Relaxed structures: NbV2Si6

Hydrostatic pressure was applied to NbV2Si6. The atoms and the lattice relaxed at each pressure.

NbV2Si6 (C222), relaxed in PBEsol (GPAW):
{"group": "C222", "cell": {"a": 4.649, "b": 7.984, "c": 6.413}, "sites": [["Nb", "2c", 0, 0.5, 0.5], ["Si", "4h", 0, 0.1623, 0.5], ["Si", "8l", 0.2392, 0.0835, 0.8391], ["V", "4k", 0.25, 0.25, 0.1677]]}

NbV2Si6 (C222), at 2 GPa, relaxed in PBEsol (GPAW):
{"group": "C222", "cell": {"a": 4.631, "b": 7.955, "c": 6.392}, "sites": [["Nb", "2c", 0, 0.5, 0.5], ["Si", "4h", 0, 0.1624, 0.5], ["Si", "8l", 0.2393, 0.0836, 0.8391], ["V", "4k", 0.25, 0.25, 0.1677]]}

NbV2Si6 (C222), at 4 GPa, relaxed in PBEsol (GPAW):
{"group": "C222", "cell": {"a": 4.614, "b": 7.927, "c": 6.374}, "sites": [["Nb", "2c", 0, 0.5, 0.5], ["Si", "4h", 0, 0.1624, 0.5], ["Si", "8l", 0.2394, 0.0836, 0.8392], ["V", "4k", 0.25, 0.25, 0.1677]]}

NbV2Si6 (C222), at 6 GPa, relaxed in PBEsol (GPAW):
{"group": "C222", "cell": {"a": 4.598, "b": 7.9, "c": 6.357}, "sites": [["Nb", "2c", 0, 0.5, 0.5], ["Si", "4h", 0, 0.1624, 0.5], ["Si", "8l", 0.2395, 0.0837, 0.8392], ["V", "4k", 0.25, 0.25, 0.1678]]}
